Tetragonal Sc2CoSn from first principles

Sc2CoSn was built from Sc2CoIn (P4/mmm) by replacing In by Sn.

How was it computed?
Structure relaxed by PBEsol in the program VASP. Also run on that structure: the hybrid HSE06 (our DFT code). Relaxed separately: the machine-learned potential MACE-MPA-0.

Computing times, on virtual CPUs of a shared AMD EPYC server
Method | k-points | One run
PBEsol (VASP) | 12×12×6 | not given
MGGAC (VASP) | 12×12×6 | not given
r2SCAN (our DFT code) | 12×12×6 | 35 s on 1 CPU
HSE06 (our DFT code) | 10×10×5 | 60 s on 6 CPUs
HISS (our DFT code) | 10×10×5 | 85 s on 6 CPUs
MACE-MPA-0 | n/a | under 1 s on 1 CPU
PBEsol+DMFT (w2dynamics) | 16×16×8 | not given
One run is the wall time to compute the 4-atom cell from scratch, at fixed geometry with those k-points, plus any analysis of its bands, orbitals and charges, which differs between methods. DMFT's k-points and times are for primitive cells, which can have fewer atoms, and one run covers its bands and all the iterations of its loop.

PBEsol: This metal's shear constants change too much with the k-mesh or smearing to give. The anisotropy is the energy with the spins across an axis, as a mean over such directions, less that with them along it. Here that axis is the crystal's main axis of symmetry. It is the spin-orbit part alone, with no dipolar or shape energy, for a perfectly ordered crystal at 0 K, from the magnetic force theorem on a finer k-mesh than the one listed (in the first method, 20×20×9). In tests on 17 metals, PBEsol gave the measured sign for 16, but came within a factor of two for only 10. HSE06 tends to make a metal's bands too wide and its moments too large, so a GGA is often nearer to measurement. The spins were started parallel, and another order may lie lower.

Where are the atoms?
Tetragonal, P4/mmm (No. 123), with a = 3.153 Å, c = 7.374 Å
Sc 2g (0, 0, 0.204)
Co 1c (1/2, 1/2, 0)
Sn 1d (1/2, 1/2, 1/2)

What does the calculation predict?
Formation energy (eV/atom): PBEsol gives −0.494, MACE-MPA-0 gives −0.465
Spin moment per atom (μB): PBEsol gives 0.14, HSE06 gives 0.25
Volume per atom (Å³): PBEsol gives 18.33, MACE-MPA-0 gives 19.05
Magnetocrystalline anisotropy (positive for an easy axis), in meV/atom: PBEsol gives 0.001

It has no band gap in PBEsol, and the states at the Fermi level are mainly Co d and Sc d. It has none in HSE06 or HISS either. With 16×16×7 k-points in place of 12×12×6, PBEsol gives a spin moment per atom of 0.10 μB. Dynamical mean-field theory (PBEsol+DMFT in w2dynamics; U = 7.3 eV and J = 0.88 eV on Co d) describes the paramagnet at 600 K. Such results depend on U and J. The paramagnet is a Fermi liquid. It has a mass enhancement of 1.5 and no large unscreened d moment.

What is known of its stability?
At 0 K, PBEsol finds no imaginary vibration at the zone centre.